Relaxed structures: In5GaN6

In In5GaN6, every Ga atom was replaced by Al or Sc. Each began in the structure of In5GaN6, and the atoms and the lattice relaxed within its symmetry.

In5GaN6 (P31m), relaxed in r2SCAN:
{"group": "P31m", "cell": {"a": 6.038, "c": 5.626}, "sites": [["Ga", "1a", 0, 0, 0.9986], ["In", "2b", "1/3", "2/3", 0.0001], ["In", "3c", 0, 0.6745, 0.4996], ["N", "1a", 0, 0, 0.6516], ["N", "2b", "1/3", "2/3", 0.6159], ["N", "3c", 0, 0.6912, 0.113]]}

In5GaN6 (P31m), relaxed in HSE06:
{"group": "P31m", "cell": {"a": 6.025, "c": 5.609}, "sites": [["Ga", "1a", 0, 0, 0.9987], ["In", "2b", "1/3", "2/3", 0.0001], ["In", "3c", 0, 0.6742, 0.4998], ["N", "1a", 0, 0, 0.6501], ["N", "2b", "1/3", "2/3", 0.6159], ["N", "3c", 0, 0.6901, 0.1133]]}

In5GaN6 (P31m), relaxed in HSE12+SOC:
{"group": "P31m", "cell": {"a": 6.009, "c": 5.593}, "sites": [["Ga", "1a", 0, 0, 0.9987], ["In", "2b", "1/3", "2/3", 0.0001], ["In", "3c", 0, 0.6741, 0.4998], ["N", "1a", 0, 0, 0.6499], ["N", "2b", "1/3", "2/3", 0.6159], ["N", "3c", 0, 0.6899, 0.1133]]}

In5AlN6 (P31m), relaxed in r2SCAN:
{"group": "P31m", "cell": {"a": 6.008, "c": 5.596}, "sites": [["Al", "1a", 0, 0, 0.9986], ["In", "2b", "1/3", "2/3", 0.0011], ["In", "3c", 0, 0.6768, 0.4992], ["N", "1a", 0, 0, 0.6607], ["N", "2b", "1/3", "2/3", 0.6148], ["N", "3c", 0, 0.6985, 0.1105]]}

In5AlN6 (P31m), relaxed in HSE06:
{"group": "P31m", "cell": {"a": 5.994, "c": 5.578}, "sites": [["Al", "1a", 0, 0, 0.9988], ["In", "2b", "1/3", "2/3", 0.0008], ["In", "3c", 0, 0.6765, 0.4995], ["N", "1a", 0, 0, 0.6594], ["N", "2b", "1/3", "2/3", 0.6146], ["N", "3c", 0, 0.6974, 0.1108]]}

In5ScN6 (P31m), relaxed in r2SCAN:
{"group": "P31m", "cell": {"a": 6.131, "c": 5.671}, "sites": [["In", "2b", "1/3", "2/3", 0.0016], ["In", "3c", 0, 0.6684, 0.4997], ["N", "1a", 0, 0, 0.6307], ["N", "2b", "1/3", "2/3", 0.6186], ["N", "3c", 0, 0.674, 0.1162], ["Sc", "1a", 0, 0, 0.0011]]}

In5ScN6 (P31m), relaxed in PBEsol:
{"group": "P31m", "cell": {"a": 6.11, "c": 5.658}, "sites": [["In", "2b", "1/3", "2/3", 0.0016], ["In", "3c", 0, 0.6686, 0.4994], ["N", "1a", 0, 0, 0.6318], ["N", "2b", "1/3", "2/3", 0.6188], ["N", "3c", 0, 0.6746, 0.1161], ["Sc", "1a", 0, 0, 0.0009]]}

In5ScN6 (P31m), relaxed in HSE06:
{"group": "P31m", "cell": {"a": 6.115, "c": 5.654}, "sites": [["In", "2b", "1/3", "2/3", 0.0016], ["In", "3c", 0, 0.6682, 0.4998], ["N", "1a", 0, 0, 0.63], ["N", "2b", "1/3", "2/3", 0.6186], ["N", "3c", 0, 0.6736, 0.1163], ["Sc", "1a", 0, 0, 0.0011]]}

In5ScN6 (P31m), relaxed in HSE12+SOC:
{"group": "P31m", "cell": {"a": 6.101, "c": 5.639}, "sites": [["In", "2b", "1/3", "2/3", 0.0016], ["In", "3c", 0, 0.6681, 0.4999], ["N", "1a", 0, 0, 0.6294], ["N", "2b", "1/3", "2/3", 0.6185], ["N", "3c", 0, 0.6732, 0.1164], ["Sc", "1a", 0, 0, 0.0013]]}
